Computed properties of RhCu3Al4 (P4/mmm)

This crystal was modelled from IrCo3Al4 (P4/mmm) by replacing Ir by Ru, then replacing Co by Cu, then replacing Ru by Rh.

How was it computed?
Our DFT code relaxed the cell in r2SCAN, with our DFT code's soft PAW datasets, plane waves to 500 eV, Gaussian smearing of 0.1 eV. A copy was also relaxed with PBEsol (our DFT code) and the machine-learned potential MACE-MPA-0.

Computing times, on virtual CPUs of a shared AMD EPYC server
Method | k-points | One run
r2SCAN (our DFT code) | 12×12×3 | 38 s on 1 CPU
PBEsol (our DFT code) | 12×12×3 | 24 s on 1 CPU
r2SCAN+rVV10 (our DFT code) | 12×12×3 | 39 s on 2 CPUs
HSE06 (our DFT code) | 10×10×3 | 36 s on 4 CPUs
MACE-MPA-0 | n/a | under 1 s on 1 CPU
One run is the wall time to compute the 8-atom cell from scratch, at fixed geometry with those k-points, plus any analysis of its bands, orbitals and charges, which differs between methods.

A machine-learned potential finds that this structure, once disturbed, distorts and gains at least 6 meV per atom. The density of states is a broadened average over interpolated bands, and can be 20% or more from the value at the Fermi level itself.

Where are the atoms?
The crystal is tetragonal, P4/mmm (No. 123), with a = 2.991 Å, c = 11.634 Å. Its sites are Al 2h (1/2, 1/2, 0.1251), 2h (1/2, 1/2, 0.3751); Cu 1a (0, 0, 0), 2g (0, 0, 0.2470); Rh 1b (0, 0, 1/2).

What is known of its stability?
At 0 K, r2SCAN finds no imaginary vibration at the zone centre, though MACE-MPA-0 finds it unstable, with imaginary vibration in a supercell of 32 atoms (down to 63i cm⁻¹).

What does the calculation predict?
Property | Method and value
Formation energy (eV/atom) | r2SCAN gives −0.447, PBEsol gives −0.419, MACE-MPA-0 gives −0.414
Volume per atom (Å³) | r2SCAN gives 13.01, PBEsol gives 12.97, MACE-MPA-0 gives 13.22
Bulk modulus (GPa) | PBEsol gives 148, MACE-MPA-0 gives 136
Density of states at E_F (states/eV per atom) | r2SCAN gives 0.31, PBEsol gives 0.33

It has no band gap in r2SCAN, and the states at the Fermi level are mainly Rh d and Al p. It has none in HSE06 either. RPA@r2SCAN in the program VASP has no result, as it didn't converge within the allowed steps.